Relaxed structures: W2SeTe3

Sheets with different numbers of (001) layers were taken from layered W2SeTe3, stacked as in the bulk. Indices refer to the conventional cell of the ordered crystal (P2/m). On the hexagonal axes of the simpler crystal in which Se and Te aren't told apart, (001) is of the type {0001}. Each sheet stands free in vacuum, and its atoms and in-plane lattice relaxed.

W2SeTe3 (P2/m), relaxed in rVV10:
{"group": "P2/m", "cell": {"a": 6.114, "b": 3.535, "c": 14.062, "beta": 91.04}, "sites": [["Se", "2m", 0.3175, 0, 0.6275], ["Te", "2m", 0.3265, 0, 0.8781], ["Te", "2n", 0.1709, 0.5, 0.1267], ["Te", "2n", 0.1833, 0.5, 0.3881], ["W", "2m", 0.3509, 0, 0.2566], ["W", "2n", 0.1623, 0.5, 0.7432]]}

A sheet of W2SeTe3 (P2/m), 1 layer, relaxed in r2SCAN+rVV10:
6
Lattice="3.4755 0 0 0 6.0149 0 0 0 16.7415" pbc="T T F"
Te 0 1.998 6.533
Te 1.738 5.017 6.599
W 1.738 1.04 8.392
W 0 3.97 8.396
Se 0 2 9.989
Te 1.738 5.017 10.211

A sheet of W2SeTe3 (P2/m), 1 layer, relaxed in rVV10:
6
Lattice="3.5299 0 0 0 6.1067 0 0 0 16.7415" pbc="T T F"
Te 0 2.029 6.498
Te 1.765 5.093 6.567
W 1.765 1.057 8.393
W 0 4.03 8.397
Se 0 2.03 10.021
Te 1.765 5.094 10.244

A sheet of W2SeTe3 (P2/m), 2 layers, relaxed in r2SCAN+rVV10:
12
Lattice="3.4768 0 0 0 6.0154 0 0 0 23.6314" pbc="T T F"
Te 0 2.007 6.532
Te 1.738 5.029 6.595
W 1.738 1.05 8.392
W 0 3.982 8.391
Se 0 2.014 9.989
Te 1.738 5.023 10.209
Te 1.738 1.246 13.423
Se 0 4.256 13.642
W 0 2.288 15.24
W 1.738 5.219 15.24
Te 1.738 1.24 17.036
Te 0 4.262 17.1

A sheet of W2SeTe3 (P2/m), 2 layers, relaxed in rVV10:
12
Lattice="3.5328 0 0 0 6.1103 0 0 0 23.6314" pbc="T T F"
Te 0 2.037 6.497
Te 1.766 5.107 6.563
W 1.766 1.066 8.391
W 0 4.042 8.39
Se 0 2.044 10.019
Te 1.766 5.099 10.24
Te 1.766 1.269 13.392
Se 0 4.324 13.612
W 0 2.326 15.241
W 1.766 5.303 15.24
Te 1.766 1.261 17.068
Te 0 4.332 17.134

A sheet of W2SeTe3 (P2/m), 4 layers, relaxed in r2SCAN+rVV10:
24
Lattice="3.4771 0 0 0 6.016 0 0 0 37.6958" pbc="T T F"
Te 0 2.011 6.556
Te 1.739 5.033 6.619
W 1.739 1.054 8.416
W 0 3.986 8.415
Se 0 2.018 10.013
Te 1.739 5.027 10.233
Te 1.739 1.256 13.437
Se 0 4.264 13.655
W 0 2.297 15.254
W 1.739 5.228 15.252
Te 1.739 1.248 17.051
Te 0 4.273 17.114
Te 0 2.251 20.581
Te 1.739 5.276 20.645
W 1.739 1.296 22.444
W 0 4.227 22.442
Se 0 2.26 24.041
Te 1.739 5.268 24.259
Te 1.739 1.497 27.463
Se 0 4.506 27.683
W 0 2.538 29.281
W 1.739 5.47 29.28
Te 1.739 1.491 31.076
Te 0 4.513 31.14

A sheet of W2SeTe3 (P2/m), 4 layers, relaxed in rVV10:
24
Lattice="3.5353 0 0 0 6.1124 0 0 0 37.6958" pbc="T T F"
Te 0 2.04 6.526
Te 1.768 5.111 6.592
W 1.768 1.069 8.419
W 0 4.046 8.418
Se 0 2.047 10.046
Te 1.768 5.103 10.266
Te 1.768 1.277 13.404
Se 0 4.331 13.621
W 1.768 5.31 15.247
W 0 2.334 15.251
Te 1.768 1.267 17.077
Te 0 4.342 17.143
Te 0 2.286 20.553
Te 1.768 5.361 20.619
W 1.768 1.318 22.449
W 0 4.294 22.445
Se 0 2.297 24.075
Te 1.768 5.351 24.292
Te 1.768 1.525 27.43
Se 0 4.581 27.65
W 0 2.583 29.278
W 1.768 5.56 29.277
Te 1.768 1.517 31.104
Te 0 4.589 31.17
